Relaxed structures: HgZnS2

Films of HgZnS2 with (010) faces were cut to different thicknesses. Each has the bulk's composition, and bare surfaces. Indices refer to the conventional cell of the ordered crystal (Pmc21). The in-plane lattice was held at the bulk's, and all atoms relaxed.

HgZnS2 (Pmc21), relaxed in HSE06 (our DFT code):
{"group": "Pmc2_1", "cell": {"a": 3.981, "b": 6.96, "c": 6.571}, "sites": [["Hg", "2a", 0, 0.1723, 0.0005], ["S", "2a", 0, 0.1802, 0.6124], ["S", "2b", 0.5, 0.3533, 0.1489], ["Zn", "2b", 0.5, 0.3373, 0.5071]]}

HgZnS2 (Pmc21), relaxed in r2SCAN+D3(BJ)-ATM (our DFT code):
{"group": "Pmc2_1", "cell": {"a": 3.934, "b": 6.927, "c": 6.543}, "sites": [["Hg", "2a", 0, 0.1734, 0.9985], ["S", "2a", 0, 0.1803, 0.6103], ["S", "2b", 0.5, 0.3568, 0.1524], ["Zn", "2b", 0.5, 0.3375, 0.5077]]}

HgZnS2 (Pmc21), relaxed in vdW-DF-C09 (SIESTA):
{"group": "Pmc2_1", "cell": {"a": 3.939, "b": 6.964, "c": 6.58}, "sites": [["Hg", "2a", 0, 0.1801, 0.9956], ["S", "2a", 0, 0.174, 0.6102], ["S", "2b", 0.5, 0.3584, 0.1535], ["Zn", "2b", 0.5, 0.3351, 0.5096]]}

The (010) surface of HgZnS2 (Pmc21), 6.9 Å film, relaxed in HSE06 (our DFT code):
8
Lattice="6.5694 0 0 0 3.9812 0 0 0 17.5147" pbc="T T F"
S 4.041 0 6.325
Hg 6.324 0 7.063
Zn 3.455 1.991 7.424
S 1.084 1.991 7.826
S 4.369 1.991 9.689
Zn 0.171 1.991 10.091
Hg 3.04 0 10.451
S 0.757 0 11.19

The (010) surface of HgZnS2 (Pmc21), 6.9 Å film, relaxed in PBEsol (our DFT code):
8
Lattice="6.5098 0 0 0 3.9305 0 0 0 17.5147" pbc="T T F"
S 3.987 0 6.332
Hg 6.249 0 7.104
Zn 3.437 1.965 7.448
S 1.096 1.965 7.849
S 4.351 1.965 9.666
Zn 0.182 1.965 10.067
Hg 2.995 0 10.41
S 0.733 0 11.183

The (010) surface of HgZnS2 (Pmc21), 6.9 Å film, relaxed in r2SCAN (our DFT code):
8
Lattice="6.5683 0 0 0 3.9514 0 0 0 17.5147" pbc="T T F"
S 4.026 0 6.324
Hg 6.305 0 7.08
Zn 3.461 1.976 7.437
S 1.11 1.976 7.847
S 4.395 1.976 9.667
Zn 0.177 1.976 10.078
Hg 3.021 0 10.434
S 0.742 0 11.191

The (010) surface of HgZnS2 (Pmc21), 6.9 Å film, relaxed in r2SCAN+D3(BJ)-ATM (our DFT code):
8
Lattice="6.5397 0 0 0 3.9331 0 0 0 17.5147" pbc="T T F"
S 4.006 0 6.312
Hg 6.276 0 7.085
Zn 3.447 1.967 7.432
S 1.109 1.967 7.859
S 4.379 1.967 9.655
Zn 0.177 1.967 10.083
Hg 3.006 0 10.43
S 0.736 0 11.202

The (010) surface of HgZnS2 (Pmc21), 6.9 Å film, relaxed in vdW-DF-C09 (SIESTA):
8
Lattice="6.5714 0 0 0 3.9426 0 0 0 17.5147" pbc="T T F"
S 4.026 0 6.228
Hg 6.273 0 7.153
Zn 3.494 1.971 7.4
S 1.118 1.971 7.884
S 4.404 1.971 9.631
Zn 0.208 1.971 10.115
Hg 2.987 0 10.361
S 0.74 0 11.287

The (010) surface of HgZnS2 (Pmc21), 13.8 Å film, relaxed in HSE06 (our DFT code):
16
Lattice="6.5694 0 0 0 3.9812 0 0 0 24.4091" pbc="T T F"
S 3.958 0 6.322
Hg 6.253 0 6.988
Zn 3.406 1.991 7.453
S 1.027 1.991 7.736
S 4.323 1.991 9.68
Zn 0.109 1.991 9.927
Hg 3.361 0 10.934
S 0.803 0 10.999
S 4.088 0 13.41
Hg 0.077 0 13.476
Zn 3.394 1.991 14.482
S 1.038 1.991 14.729
S 4.312 1.991 16.674
Zn 0.121 1.991 16.956
Hg 2.969 0 17.421
S 0.673 0 18.087

The (010) surface of HgZnS2 (Pmc21), 13.8 Å film, relaxed in PBEsol (our DFT code):
16
Lattice="6.5098 0 0 0 3.9305 0 0 0 24.4091" pbc="T T F"
S 3.91 0 6.363
Hg 6.184 0 7.073
Zn 3.39 1.965 7.503
S 1.044 1.965 7.796
S 4.296 1.965 9.69
Zn 0.11 1.965 9.946
Hg 3.314 0 10.938
S 0.782 0 11.013
S 4.037 0 13.396
Hg 0.059 0 13.471
Zn 3.365 1.965 14.463
S 1.041 1.965 14.719
S 4.299 1.965 16.613
Zn 0.135 1.965 16.906
Hg 2.929 0 17.337
S 0.655 0 18.046

The (010) surface of HgZnS2 (Pmc21), 13.8 Å film, relaxed in r2SCAN (our DFT code):
16
Lattice="6.5683 0 0 0 3.9514 0 0 0 24.4091" pbc="T T F"
S 3.948 0 6.322
Hg 6.238 0 7.016
Zn 3.412 1.976 7.462
S 1.057 1.976 7.767
S 4.345 1.976 9.659
Zn 0.114 1.976 9.929
Hg 3.338 0 10.916
S 0.786 0 11.005
S 4.07 0 13.404
Hg 0.054 0 13.493
Zn 3.398 1.976 14.481
S 1.061 1.976 14.75
S 4.341 1.976 16.642
Zn 0.128 1.976 16.947
Hg 2.954 0 17.393
S 0.664 0 18.087

The (010) surface of HgZnS2 (Pmc21), 13.8 Å film, relaxed in r2SCAN+D3(BJ)-ATM (our DFT code):
16
Lattice="6.5397 0 0 0 3.9331 0 0 0 24.4091" pbc="T T F"
S 3.93 0 6.323
Hg 6.212 0 7.032
Zn 3.4 1.967 7.468
S 1.057 1.967 7.79
S 4.327 1.967 9.659
Zn 0.113 1.967 9.942
Hg 3.317 0 10.911
S 0.779 0 11.018
S 4.048 0 13.391
Hg 0.047 0 13.498
Zn 3.383 1.967 14.467
S 1.058 1.967 14.75
S 4.327 1.967 16.619
Zn 0.13 1.967 16.941
Hg 2.942 0 17.377
S 0.66 0 18.086

The (010) surface of HgZnS2 (Pmc21), 13.8 Å film, relaxed in vdW-DF-C09 (SIESTA):
16
Lattice="6.5714 0 0 0 3.9426 0 0 0 24.4091" pbc="T T F"
S 3.951 0 6.219
Hg 6.212 0 7.091
Zn 3.436 1.971 7.406
S 1.065 1.971 7.794
S 4.357 1.971 9.615
Zn 0.131 1.971 9.964
Hg 3.312 0 10.842
S 0.783 0 11.074
S 4.069 0 13.335
Hg 0.027 0 13.568
Zn 3.416 1.971 14.445
S 1.072 1.971 14.795
S 4.351 1.971 16.615
Zn 0.15 1.971 17.003
Hg 2.926 0 17.318
S 0.666 0 18.191

The (010) surface of HgZnS2 (Pmc21), 20.7 Å film, relaxed in HSE06 (our DFT code):
24
Lattice="6.5694 0 0 0 3.9812 0 0 0 31.3035" pbc="T T F"
S 3.934 0 6.295
Hg 6.232 0 6.949
Zn 3.386 1.991 7.427
S 1.006 1.991 7.692
S 4.301 1.991 9.656
Zn 0.088 1.991 9.882
S 0.788 0 10.948
Hg 3.354 0 10.925
Hg 0.035 0 13.403
S 4.058 0 13.401
Zn 3.374 1.991 14.499
S 1.021 1.991 14.648
S 4.306 1.991 16.655
Zn 0.089 1.991 16.804
S 0.774 0 17.902
Hg 3.32 0 17.901
Hg 0.069 0 20.378
S 4.073 0 20.356
Zn 3.372 1.991 21.422
S 1.016 1.991 21.648
S 4.29 1.991 23.611
Zn 0.101 1.991 23.876
Hg 2.947 0 24.355
S 0.65 0 25.009

The (010) surface of HgZnS2 (Pmc21), 20.7 Å film, relaxed in PBEsol (our DFT code):
24
Lattice="6.5098 0 0 0 3.9305 0 0 0 31.3035" pbc="T T F"
S 3.886 0 6.37
Hg 6.163 0 7.067
Zn 3.37 1.965 7.512
S 1.023 1.965 7.787
S 4.275 1.965 9.699
Zn 0.091 1.965 9.935
S 0.771 0 10.996
Hg 3.31 0 10.965
Hg 0.022 0 13.434
S 4.009 0 13.424
Zn 3.346 1.965 14.51
S 1.025 1.965 14.674
S 4.28 1.965 16.63
Zn 0.091 1.965 16.794
S 0.754 0 17.88
Hg 3.277 0 17.87
Hg 0.056 0 20.339
S 4.026 0 20.308
Zn 3.345 1.965 21.368
S 1.02 1.965 21.604
S 4.278 1.965 23.517
Zn 0.115 1.965 23.791
Hg 2.908 0 24.236
S 0.631 0 24.934

The (010) surface of HgZnS2 (Pmc21), 20.7 Å film, relaxed in r2SCAN (our DFT code):
24
Lattice="6.5683 0 0 0 3.9514 0 0 0 31.3035" pbc="T T F"
S 3.924 0 6.3
Hg 6.217 0 6.981
Zn 3.392 1.976 7.442
S 1.035 1.976 7.728
S 4.324 1.976 9.639
Zn 0.094 1.976 9.887
Hg 3.336 0 10.917
S 0.774 0 10.957
Hg 0.016 0 13.421
S 4.041 0 13.403
Zn 3.376 1.976 14.501
S 1.043 1.976 14.674
S 4.327 1.976 16.629
Zn 0.092 1.976 16.802
S 0.757 0 17.9
Hg 3.3 0 17.882
S 4.058 0 20.346
Hg 0.052 0 20.386
Zn 3.378 1.976 21.416
S 1.039 1.976 21.664
S 4.319 1.976 23.575
Zn 0.108 1.976 23.862
Hg 2.933 0 24.322
S 0.64 0 25.003

The (010) surface of HgZnS2 (Pmc21), 20.7 Å film, relaxed in r2SCAN+D3(BJ)-ATM (our DFT code):
24
Lattice="6.5397 0 0 0 3.9331 0 0 0 31.3035" pbc="T T F"
S 3.904 0 6.312
Hg 6.189 0 7.007
Zn 3.379 1.967 7.46
S 1.035 1.967 7.759
S 4.306 1.967 9.651
Zn 0.094 1.967 9.91
Hg 3.32 0 10.927
S 0.769 0 10.978
Hg 0.014 0 13.433
S 4.022 0 13.405
Zn 3.362 1.967 14.5
S 1.039 1.967 14.683
S 4.309 1.967 16.621
Zn 0.092 1.967 16.803
S 0.752 0 17.899
Hg 3.284 0 17.87
S 4.039 0 20.325
Hg 0.05 0 20.376
Zn 3.364 1.967 21.393
S 1.036 1.967 21.653
S 4.305 1.967 23.544
Zn 0.109 1.967 23.843
Hg 2.92 0 24.296
S 0.634 0 24.992

The (010) surface of HgZnS2 (Pmc21), 20.7 Å film, relaxed in vdW-DF-C09 (SIESTA):
24
Lattice="6.5714 0 0 0 3.9426 0 0 0 31.3035" pbc="T T F"
S 3.927 0 6.193
Hg 6.193 0 7.045
Zn 3.422 1.971 7.386
S 1.046 1.971 7.743
S 4.335 1.971 9.594
Zn 0.111 1.971 9.909
Hg 3.306 0 10.838
S 0.768 0 11.015
S 4.039 0 13.331
Hg 6.565 0 13.491
Zn 3.392 1.971 14.458
S 1.054 1.971 14.705
S 4.339 1.971 16.599
Zn 0.107 1.971 16.846
Hg 3.28 0 17.813
S 0.754 0 17.973
S 4.054 0 20.288
Hg 0.02 0 20.466
Zn 3.396 1.971 21.394
S 1.05 1.971 21.71
S 4.331 1.971 23.561
Zn 0.136 1.971 23.918
Hg 2.907 0 24.259
S 0.641 0 25.111
